Computed properties of MnPd2Pt2Ni3 (I4mm)

This crystal was derived from CoPt4Ni3 (I4/mmm) by replacing Co by Mn, then making a 1 + 1 superlattice of Pt and Pd (001) planes.

How was it computed?
We optimised the atoms and lattice with plane-wave PBEsol in VASP, keeping the symmetry. We then ran r2SCAN (VASP) and vdW-DF2 (VASP) on the result. For comparison we relaxed it with the machine-learned potential PET-OMat-S.

Computing times, on virtual CPUs of a shared Intel Xeon server
Method | k-points | One run
PBEsol (VASP) | 9×9×9 | not given
vdW-DF2 (VASP) | 9×9×9 | not given
r2SCAN (VASP) | 9×9×9 | not given
PET-OMat-S | n/a | under 1 s on 1 CPU
PBEsol+DMFT (w2dynamics) | 10×10×10 | 19 min on 16 CPUs
One run is the wall time to compute the 8-atom cell from scratch, at fixed geometry with those k-points, plus any analysis of its bands, orbitals and charges, which differs between methods. DMFT's k-points and times are for primitive cells, which can have fewer atoms, and one run covers its bands and all the iterations of its loop.

The formation energy's elemental references include antiferromagnetic fcc Mn. vdW-DF2 is the second nonlocal van der Waals functional, made for molecules. The density of states is a broadened average over interpolated bands, and can be 20% or more from the value at the Fermi level itself. The spins were started parallel, and another order may lie lower. The k-mesh alone can make changes of about 3% in the density of states, so its trend here is hardly resolved.

What does the calculation predict?
Property | Method and value
Formation energy (eV/atom) | PBEsol gives −0.110, PET-OMat-S gives −0.141
Spin moment per atom (μB) | PBEsol gives 0.83, r2SCAN gives 0.96, vdW-DF2 gives 0.76
Volume per atom (Å³) | PBEsol gives 13.00, PET-OMat-S gives 13.57
Bulk modulus (GPa) | PET-OMat-S gives 156
Density of states within 0.4 eV of E_F (states/eV per atom) | PBEsol gives 1.32, r2SCAN gives 0.86, vdW-DF2 gives 1.35

It has no band gap in PBEsol. Dynamical mean-field theory (PBEsol+DMFT in w2dynamics; U = 6 eV and J = 0.76 eV on Mn d; U = 8.5 eV and J = 0.93 eV on Ni d; U = 5.1 eV and J = 0.7 eV on Pd d) describes the paramagnet at 600 K. Such results depend on U and J. The paramagnet is a metal whose carriers scatter off the localised d electrons of Mn, so no mass enhancement is given. It has unscreened d moments of up to 3.9 μB.

What is known of its stability?
At 0 K, PET-OMat-S finds no imaginary vibration in a supercell of 32 atoms.

Where are the atoms?
data_MnPd2Pt2Ni3
_symmetry_space_group_name_H-M 'I4mm'
_symmetry_Int_Tables_number 107
_cell_length_a 3.79
_cell_length_b 3.79
_cell_length_c 14.477
_cell_angle_alpha 90
_cell_angle_beta 90
_cell_angle_gamma 90
loop_
_atom_site_label
_atom_site_fract_x
_atom_site_fract_y
_atom_site_fract_z
Mn1 0 0 0.0004
Ni1 0 0 0.4999
Ni2 0 0 0.2515
Ni3 0 0 0.7484
Pd1 0 0.5 0.1263
Pt1 0 0.5 0.3736